Relaxed structures: CdHg2Te3

In CdHg2Te3, one Cd atom in 5 was replaced by Zn, Ga or Bi. All runs used one cell of 30 atoms, in which the atoms and the lattice relaxed.

CdHg2Te3 (Cm), relaxed in PBEsol (VASP):
{"group": "Cm", "cell": {"a": 7.964, "b": 13.839, "c": 4.606, "beta": 125.32}, "sites": [["Cd", "2a", 0.0001, 0, 0.0001], ["Hg", "4b", 0.0002, 0.3334, 0.0002], ["Te", "2a", 0.251, 0.5, 0.251], ["Te", "4b", 0.2493, 0.1665, 0.2493]]}

CdHg2Te3 (started in Cm), relaxed in r2SCAN (VASP):
{"group": "Imm2", "cell": {"a": 4.649, "b": 13.962, "c": 6.565}, "sites": [["Cd", "2b", 0, 0.5, 0.0002], ["Hg", "4d", 0, 0.1666, 0], ["Te", "2a", 0, 0, 0.7488], ["Te", "4d", 0, 0.3335, 0.7506]]}

CdHg2Te3 (Cm), relaxed in LDA (CP2K):
{"group": "Cm", "cell": {"a": 7.913, "b": 13.749, "c": 4.576, "beta": 125.32}, "sites": [["Cd", "2a", 0.0001, 0, 0.0001], ["Hg", "4b", 0.0002, 0.3334, 0.0002], ["Te", "2a", 0.2509, 0.5, 0.2509], ["Te", "4b", 0.2493, 0.1665, 0.2493]]}

Zn substituting for Cd in CdHg2Te3 (Cm), 1 in 5, relaxed in PBEsol (VASP):
30
Lattice="-6.8748 -6.8805 -3.2384 -6.8748 6.8805 -3.2384 9.1665 0 -6.477" pbc="T T T"
Hg -2.332 -2.278 -9.734
Hg 2.295 -2.32 -9.707
Hg -2.332 2.278 -9.734
Hg 2.295 2.32 -9.707
Te 2.286 -4.706 -8.19
Te 2.286 4.706 -8.19
Te -2.326 -4.583 -8.107
Te -6.914 0 -8.093
Te -2.294 0 -8.077
Te 2.323 0 -8.095
Te -2.326 4.583 -8.107
Te -11.58 0 -8.002
Hg 0.008 -4.607 -6.528
Cd -9.214 0 -6.47
Cd -4.609 0 -6.485
Cd 0.024 0 -6.477
Cd 4.632 0 -6.486
Hg 0.008 4.607 -6.528
Hg -4.596 -4.602 -6.428
Hg -4.596 4.602 -6.428
Te -9.173 -2.298 -4.852
Te 0.024 -2.313 -4.883
Te -9.173 2.298 -4.852
Te 0.024 2.313 -4.883
Te -4.559 -2.279 -4.838
Te -4.559 2.279 -4.838
Hg -2.248 -2.269 -3.219
Hg -2.248 2.269 -3.219
Te -2.162 0 -1.534
Zn 0 0 0

Zn substituting for Cd in CdHg2Te3 (Cm), 1 in 5, relaxed in LDA (CP2K):
30
Lattice="-6.8299 -6.835 -3.2179 -6.8299 6.835 -3.2179 9.1062 0 -6.4352" pbc="T T T"
Zn -4.554 0 -12.869
Hg -2.318 -2.264 -9.671
Hg -2.318 2.264 -9.671
Hg 2.28 -2.305 -9.644
Hg 2.28 2.305 -9.644
Te 2.271 -4.678 -8.14
Te -2.312 -4.554 -8.055
Te -2.312 4.554 -8.055
Te 2.271 4.678 -8.14
Te -6.871 0 -8.043
Te -2.278 0 -8.026
Te 2.307 0 -8.044
Te -11.508 0 -7.947
Hg 0.007 -4.578 -6.488
Hg 0.007 4.578 -6.488
Hg -4.567 -4.573 -6.384
Cd -9.155 0 -6.428
Cd -4.58 0 -6.446
Cd 0.024 0 -6.434
Cd 4.602 0 -6.447
Hg -4.567 4.573 -6.384
Te 0.025 -2.299 -4.852
Te 0.025 2.299 -4.852
Te -9.114 -2.283 -4.821
Te -4.529 -2.263 -4.807
Te -9.114 2.283 -4.821
Te -4.529 2.263 -4.807
Hg -2.232 -2.253 -3.198
Hg -2.232 2.253 -3.198
Te -2.144 0 -1.523

Ga substituting for Cd in CdHg2Te3 (Cm), 1 in 5, relaxed in PBEsol (VASP):
30
Lattice="-6.8989 -6.9063 -3.254 -6.8989 6.9063 -3.254 9.1875 0 -6.4845" pbc="T T T"
Ga -4.613 0 -12.973
Hg -2.321 -2.284 -9.727
Hg -2.321 2.284 -9.727
Te 2.291 -4.702 -8.191
Te 2.291 4.702 -8.191
Te -2.357 -4.613 -8.129
Te -6.958 0 -8.096
Te -2.315 0 -8.085
Te 2.339 0 -8.107
Te -2.357 4.613 -8.129
Hg -0.039 -4.656 -6.541
Hg -4.647 -4.567 -6.459
Cd -9.261 0 -6.468
Cd -4.64 0 -6.501
Cd 0.023 0 -6.511
Cd 4.647 0 -6.488
Hg -4.647 4.567 -6.459
Hg -0.039 4.656 -6.541
Te -9.207 -2.303 -4.871
Te 0.03 -2.324 -4.932
Te -9.207 2.303 -4.871
Te 0.03 2.324 -4.932
Te -4.567 -2.273 -4.845
Te -4.567 2.273 -4.845
Hg -6.896 -2.299 -3.267
Hg -2.224 -2.321 -3.258
Hg -6.896 2.299 -3.267
Hg -2.224 2.321 -3.258
Te -2.164 0 -1.571
Te 2.178 0 -1.55

Ga substituting for Cd in CdHg2Te3 (Cm), 1 in 5, relaxed in LDA (CP2K):
30
Lattice="-6.8353 -6.8763 -3.2205 -6.8353 6.8763 -3.2205 9.1211 0 -6.4565" pbc="T T T"
Ga -4.55 0 -12.874
Hg -2.285 -2.276 -9.656
Hg -2.285 2.276 -9.656
Te 2.28 -4.672 -8.144
Te -2.322 -4.591 -8.074
Te 2.328 0 -8.058
Te -2.322 4.591 -8.074
Te 2.28 4.672 -8.144
Te -6.888 0 -8.035
Te -2.286 0 -8.035
Hg -0.017 -4.634 -6.491
Cd 0.033 0 -6.462
Hg -0.017 4.634 -6.491
Hg -4.591 -4.55 -6.406
Cd -9.173 0 -6.412
Cd -4.587 0 -6.445
Cd 4.619 0 -6.448
Hg -4.591 4.55 -6.406
Te 0.032 -2.313 -4.899
Te 0.032 2.313 -4.899
Te -9.125 -2.292 -4.827
Te -4.522 -2.265 -4.808
Te -9.125 2.292 -4.827
Te -4.522 2.265 -4.808
Hg -6.828 -2.287 -3.228
Hg -2.196 -2.307 -3.221
Hg -6.828 2.287 -3.228
Hg -2.196 2.307 -3.221
Te -2.154 0 -1.563
Te 2.161 0 -1.553

Bi substituting for Cd in CdHg2Te3 (Cm), 1 in 5, relaxed in PBEsol (VASP):
30
Lattice="-6.9941 -6.937 -3.298 -6.9941 6.937 -3.298 9.2982 0 -6.538" pbc="T T T"
Hg -2.314 -2.29 -9.831
Hg -2.314 2.29 -9.831
Te -2.307 -4.622 -8.219
Te -6.963 0 -8.18
Te -2.362 0 -8.173
Te 2.293 0 -8.166
Te -2.307 4.622 -8.219
Te 2.29 -4.521 -8.087
Te 2.29 4.521 -8.087
Hg -4.653 -4.549 -6.646
Cd -9.281 0 -6.583
Cd -0.04 0 -6.594
Hg -4.653 4.549 -6.646
Hg -0.091 -4.607 -6.475
Cd -4.667 0 -6.542
Cd 4.569 0 -6.51
Hg -0.091 4.607 -6.475
Te -9.316 -2.288 -4.936
Te -4.665 -2.312 -4.93
Te -0.006 -2.264 -4.906
Te -9.316 2.288 -4.936
Te -4.665 2.312 -4.93
Te -0.006 2.264 -4.906
Hg -2.339 -2.396 -3.327
Hg -6.993 -2.276 -3.324
Hg -6.993 2.276 -3.324
Hg -2.339 2.396 -3.327
Te -2.528 0 -1.762
Te 2.503 0 -1.767
Bi -0.023 0 -0.063

Bi substituting for Cd in CdHg2Te3 (Cm), 1 in 5, relaxed in r2SCAN (VASP):
30
Lattice="-7.0703 -6.9985 -3.3264 -7.0703 6.9985 -3.3264 9.406 0 -6.6081" pbc="T T T"
Hg -2.325 -2.307 -9.926
Hg -2.325 2.307 -9.926
Te -11.599 0 -8.427
Te -2.329 -4.665 -8.301
Te -7.032 0 -8.253
Te -2.329 4.665 -8.301
Te 2.324 -4.585 -8.172
Te -2.381 0 -8.244
Te 2.319 0 -8.245
Te 2.324 4.585 -8.172
Hg -4.695 -4.59 -6.717
Cd -0.034 0 -6.654
Hg -4.695 4.59 -6.717
Cd -9.368 0 -6.637
Cd -4.711 0 -6.605
Cd 4.625 0 -6.586
Hg -0.093 -4.646 -6.536
Hg -0.093 4.646 -6.536
Te -9.416 -2.311 -4.979
Te -4.727 -2.336 -4.979
Te -9.416 2.311 -4.979
Te -4.727 2.336 -4.979
Te -0.007 -2.284 -4.947
Te -0.007 2.284 -4.947
Hg -2.377 -2.421 -3.369
Hg -2.377 2.421 -3.369
Hg -7.072 -2.303 -3.346
Hg -7.072 2.303 -3.346
Te -2.55 0 -1.772
Bi -0.017 0 -0.077

Bi substituting for Cd in CdHg2Te3 (Cm), 1 in 5, relaxed in LDA (CP2K):
30
Lattice="-6.9597 -6.8892 -3.2763 -6.9597 6.8892 -3.2763 9.2496 0 -6.489" pbc="T T T"
Hg -2.297 -2.273 -9.762
Hg -2.297 2.273 -9.762
Te -11.402 0 -8.301
Te -2.298 -4.586 -8.155
Te -2.298 4.586 -8.155
Te -6.919 0 -8.127
Te -2.355 0 -8.112
Te 2.271 0 -8.106
Te 2.286 -4.51 -8.032
Te 2.286 4.51 -8.032
Hg -4.633 -4.531 -6.597
Hg -4.633 4.531 -6.597
Cd -9.212 0 -6.526
Cd -4.644 0 -6.49
Cd -0.048 0 -6.543
Cd 4.527 0 -6.45
Hg -0.079 -4.576 -6.436
Hg -0.079 4.576 -6.436
Te -9.26 -2.277 -4.899
Te -4.652 -2.303 -4.897
Te -0.009 -2.251 -4.868
Te -9.26 2.277 -4.899
Te -4.652 2.303 -4.897
Te -0.009 2.251 -4.868
Hg -2.336 -2.379 -3.31
Hg -6.957 -2.271 -3.285
Hg -6.957 2.271 -3.285
Hg -2.336 2.379 -3.31
Te -2.562 0 -1.771
Bi -0.044 0 -0.112
